Relaxed structures: Hg4SnPb3S4

In Hg4SnPb3S4, every Pb atom was replaced by Si or Ge. Each began in the structure of Hg4SnPb3S4, and the atoms and the lattice relaxed within its symmetry.

Hg4SnPb3S4 (P3m1), relaxed in SCAN+rVV10 (VASP):
{"group": "P3m1", "cell": {"a": 8.298, "c": 5.479}, "sites": [["Hg", "1b", "1/3", "2/3", 0.0343], ["Hg", "3d", 0.3258, 0.1629, 0.0131], ["Pb", "3d", 0.503, 0.0061, 0.6304], ["S", "1c", "2/3", "1/3", 0.3798], ["S", "3d", 0.1549, 0.3099, 0.3776], ["Sn", "1a", 0, 0, 0.6315]]}

Hg4SnPb3S4 (P3m1), relaxed in r2SCAN (GPAW):
{"group": "P3m1", "cell": {"a": 8.342, "c": 5.652}, "sites": [["Hg", "1b", "1/3", "2/3", 0.0345], ["Hg", "3d", 0.3281, 0.1641, 0.0117], ["Pb", "3d", 0.5022, 0.0044, 0.6269], ["S", "1c", "2/3", "1/3", 0.3884], ["S", "3d", 0.156, 0.312, 0.3826], ["Sn", "1a", 0, 0, 0.6221]]}

Hg4SnGe3S4 (P3m1), held on the lattice of Hg4SnPb3S4, relaxed in PBEsol (our DFT code):
{"group": "P3m1", "cell": {"a": 8.287, "c": 5.275}, "sites": [["Ge", "3d", 0.3506, 0.1753, 0.619], ["Hg", "1c", "2/3", "1/3", 0.9853], ["Hg", "3d", 0.1539, 0.3078, 0.9931], ["S", "1a", 0, 0, 0.4143], ["S", "3d", 0.512, 0.0241, 0.4096], ["Sn", "1b", "1/3", "2/3", 0.6441]]}

Hg4SnGe3S4 (P3m1), held on the lattice of Hg4SnPb3S4, relaxed in SCAN+rVV10 (VASP):
{"group": "P3m1", "cell": {"a": 8.304, "c": 5.474}, "sites": [["Ge", "3d", 0.5071, 0.0142, 0.6168], ["Hg", "1c", "2/3", "1/3", 0.971], ["Hg", "3d", 0.1794, 0.3589, 0.9903], ["S", "1b", "1/3", "2/3", 0.4286], ["S", "3d", 0.3539, 0.1769, 0.4157], ["Sn", "1a", 0, 0, 0.6408]]}

Hg4SnGe3S4 (P3m1), held on the lattice of Hg4SnPb3S4, relaxed in r2SCAN (GPAW):
{"group": "P3m1", "cell": {"a": 8.344, "c": 5.65}, "sites": [["Ge", "3d", 0.3489, 0.1745, 0.6129], ["Hg", "1c", "2/3", "1/3", 0.9714], ["Hg", "3d", 0.1566, 0.3133, 0.9879], ["S", "1a", 0, 0, 0.429], ["S", "3d", 0.5123, 0.0245, 0.423], ["Sn", "1b", "1/3", "2/3", 0.637]]}
